Trigonal CsKSbF6 from first principles

This crystal was modelled from Cs2BiF6 (P-3m1) by replacing 50% of the Cs by K in an ordered pattern, then replacing Bi by Sb.

How was it computed?
PBEsol: plane-wave DFT (our DFT code), gave the structure
HSE06: hybrid DFT (our DFT code), relaxed for itself
SevenNet-0: machine-learned potential, relaxed for itself

Computing times, on virtual CPUs of a shared AMD EPYC server
Method | k-points | One run
PBEsol (our DFT code) | 6×6×7 | 31 s on 1 CPU
r2SCAN (our DFT code) | 6×6×7 | 30 s on 1 CPU
MS-PBEl (VASP) | 6×6×7 | not given
HSE06 (our DFT code) | 6×6×7 | 51 s on 6 CPUs
SevenNet-0 | n/a | under 1 s on 1 CPU
One run is the wall time to compute the 9-atom cell from scratch, at fixed geometry with those k-points, plus any analysis of its bands, orbitals and charges, which differs between methods.

A machine-learned potential finds that this structure, once disturbed, distorts and gains at least 42 meV per atom. HSE06 tends to make a metal's bands too wide and its moments too large, so a GGA is often nearer to measurement. The density of states is a broadened average over interpolated bands, and can be 20% or more from the value at the Fermi level itself.

Where are the atoms?
The crystal is trigonal (P3m1). Its primitive cell in POSCAR format:
CsKSbF6
1.0
6.2459 0 0
-3.123 5.4091 0
0 0 4.7868
F K Cs Sb
6 1 1 1
Direct
0.1697 0.8303 0.7798
0.8488 0.1512 0.229
0.1697 0.3395 0.7798
0.8488 0.6976 0.229
0.6605 0.8303 0.7798
0.3024 0.1512 0.229
0.3333 0.6667 0.2866
0.6667 0.3333 0.706
0 0 0.9809

What is known of its stability?
At 0 K, PBEsol finds no imaginary vibration at the zone centre, though local-orbital PBEsol in the program SIESTA finds it unstable, with imaginary vibration at the zone centre (down to 27i cm⁻¹).

What does the calculation predict?
Property | Method and value
Formation energy (eV/atom) | PBEsol gives −2.533, HSE06 gives −2.542, SevenNet-0 gives −2.565
Volume per atom (Å³) | PBEsol gives 17.97, HSE06 gives 18.74, SevenNet-0 gives 19.18
Bulk modulus (GPa) | PBEsol gives 21, HSE06 gives 18, SevenNet-0 gives 16
Density of states at E_F (states/eV per atom) | PBEsol gives 0.48, HSE06 gives 0.42

It has no band gap in PBEsol, and the states at the Fermi level are mainly F p and Sb s. It has none in HSE06 either. MS-PBEl in the program VASP disagrees on the volume per atom, giving 21.45 Å³. LDA in the program VASP disagrees on the volume per atom, giving 16.07 Å³.